Relaxed structures: Cd3HgSn4S4

A uniaxial stress strained Cd3HgSn4S4 along [001]. Positive strain is tensile. Indices refer to the conventional cell of the ordered crystal (Cm). The atoms and the rest of the lattice relaxed, so that the only stress is the imposed one.

Cd3HgSn4S4 (Cm), relaxed in HSE06:
{"group": "Cm", "cell": {"a": 12.494, "b": 7.994, "c": 7.431, "beta": 123.35}, "sites": [["Cd", "2a", 0.0723, 0.5, 0.6536], ["Cd", "4b", 0.3013, 0.1799, 0.4181], ["Hg", "2a", 0.4472, 0.5, 0.6095], ["S", "2a", 0.4708, 0.5, 0.209], ["S", "2a", 0.485, 0, 0.195], ["S", "4b", 0.2389, 0.2399, 0.7188], ["Sn", "2a", 0.2279, 0, 0.9462], ["Sn", "2a", 0.2445, 0.5, 0.1492], ["Sn", "4b", 0.4861, 0.2649, 0.9819]]}

Cd3HgSn4S4 (Cm), -1% uniaxial strain along [001], relaxed in PBEsol:
{"group": "Cm", "cell": {"a": 11.99, "b": 7.956, "c": 7.155, "beta": 122.06}, "sites": [["Cd", "2a", 0.0525, 0.5, 0.6301], ["Cd", "4b", 0.2909, 0.1824, 0.4184], ["Hg", "2a", 0.4418, 0.5, 0.6015], ["S", "2a", 0.4904, 0, 0.2047], ["S", "2a", 0.4916, 0.5, 0.2229], ["S", "4b", 0.2366, 0.2476, 0.7302], ["Sn", "2a", 0.2293, 0, 0.9661], ["Sn", "2a", 0.2483, 0.5, 0.1305], ["Sn", "4b", 0.4955, 0.2605, 0.9735]]}

Cd3HgSn4S4 (Cm), -1% uniaxial strain along [001], relaxed in HSE06:
{"group": "Cm", "cell": {"a": 12.462, "b": 8.024, "c": 7.357, "beta": 122.99}, "sites": [["Cd", "2a", 0.0701, 0.5, 0.651], ["Cd", "4b", 0.3006, 0.1801, 0.4178], ["Hg", "2a", 0.4479, 0.5, 0.609], ["S", "2a", 0.4718, 0.5, 0.2089], ["S", "2a", 0.4848, 0, 0.1958], ["S", "4b", 0.2393, 0.2404, 0.7208], ["Sn", "2a", 0.2278, 0, 0.9482], ["Sn", "2a", 0.2447, 0.5, 0.1482], ["Sn", "4b", 0.4866, 0.2639, 0.9807]]}

Cd3HgSn4S4 (Cm), +1% uniaxial strain along [001], relaxed in PBEsol:
{"group": "Cm", "cell": {"a": 11.974, "b": 7.913, "c": 7.299, "beta": 122.72}, "sites": [["Cd", "2a", 0.0558, 0.5, 0.63], ["Cd", "4b", 0.2919, 0.1817, 0.4207], ["Hg", "2a", 0.4391, 0.5, 0.6019], ["S", "2a", 0.4922, 0.5, 0.2212], ["S", "2a", 0.4923, 0, 0.2054], ["S", "4b", 0.2345, 0.2449, 0.7265], ["Sn", "2a", 0.2292, 0, 0.9657], ["Sn", "2a", 0.2487, 0.5, 0.1333], ["Sn", "4b", 0.4949, 0.2611, 0.9742]]}

Cd3HgSn4S4 (Cm), +1% uniaxial strain along [001], relaxed in HSE06:
{"group": "Cm", "cell": {"a": 12.509, "b": 7.968, "c": 7.506, "beta": 123.59}, "sites": [["Cd", "2a", 0.0745, 0.5, 0.6585], ["Cd", "4b", 0.3017, 0.1798, 0.4182], ["Hg", "2a", 0.4463, 0.5, 0.6101], ["S", "2a", 0.4702, 0.5, 0.2086], ["S", "2a", 0.4848, 0, 0.1932], ["S", "4b", 0.2384, 0.2397, 0.7171], ["Sn", "2a", 0.2279, 0, 0.9439], ["Sn", "2a", 0.2447, 0.5, 0.1504], ["Sn", "4b", 0.4857, 0.2655, 0.9824]]}

Cd3HgSn4S4 (Cm), +2% uniaxial strain along [001], relaxed in PBEsol:
{"group": "Cm", "cell": {"a": 11.962, "b": 7.893, "c": 7.371, "beta": 123.03}, "sites": [["Cd", "2a", 0.057, 0.5, 0.6302], ["Cd", "4b", 0.2921, 0.1815, 0.4216], ["Hg", "2a", 0.4379, 0.5, 0.6022], ["S", "2a", 0.4928, 0.5, 0.2201], ["S", "2a", 0.4933, 0, 0.2056], ["S", "4b", 0.2334, 0.2437, 0.7249], ["Sn", "2a", 0.2292, 0, 0.9655], ["Sn", "2a", 0.2492, 0.5, 0.1349], ["Sn", "4b", 0.4948, 0.2612, 0.9743]]}

Cd3HgSn4S4 (Cm), +2% uniaxial strain along [001], relaxed in HSE06:
{"group": "Cm", "cell": {"a": 12.507, "b": 7.944, "c": 7.58, "beta": 123.73}, "sites": [["Cd", "2a", 0.0767, 0.5, 0.6652], ["Cd", "4b", 0.3021, 0.1797, 0.4183], ["Hg", "2a", 0.4458, 0.5, 0.6105], ["S", "2a", 0.4699, 0.5, 0.2075], ["S", "2a", 0.4845, 0, 0.1908], ["S", "4b", 0.2377, 0.2396, 0.7155], ["Sn", "2a", 0.2278, 0, 0.9419], ["Sn", "2a", 0.2452, 0.5, 0.1524], ["Sn", "4b", 0.4852, 0.2657, 0.9821]]}

Cd3HgSn4S4 (Cm), +2% uniaxial strain along [001], other dimensions held, relaxed in PBEsol:
{"group": "Cm", "cell": {"a": 12.052, "b": 7.934, "c": 7.371, "beta": 122.92}, "sites": [["Cd", "2a", 0.059, 0.5, 0.6315], ["Cd", "4b", 0.2938, 0.181, 0.4218], ["Hg", "2a", 0.4383, 0.5, 0.603], ["S", "2a", 0.4894, 0.5, 0.2188], ["S", "2a", 0.4915, 0, 0.2038], ["S", "4b", 0.2347, 0.2436, 0.7247], ["Sn", "2a", 0.2288, 0, 0.9625], ["Sn", "2a", 0.248, 0.5, 0.1358], ["Sn", "4b", 0.4939, 0.262, 0.9758]]}

Cd3HgSn4S4 (Cm), +2% uniaxial strain along [001], other dimensions held, relaxed in HSE06:
{"group": "Cm", "cell": {"a": 12.559, "b": 7.993, "c": 7.58, "beta": 123.81}, "sites": [["Cd", "2a", 0.0781, 0.5, 0.6654], ["Cd", "4b", 0.3027, 0.1792, 0.4177], ["Hg", "2a", 0.4449, 0.5, 0.612], ["S", "2a", 0.4682, 0.5, 0.2068], ["S", "2a", 0.4842, 0, 0.1904], ["S", "4b", 0.2383, 0.239, 0.7153], ["Sn", "2a", 0.2284, 0, 0.9405], ["Sn", "2a", 0.2447, 0.5, 0.1526], ["Sn", "4b", 0.4848, 0.2664, 0.9832]]}
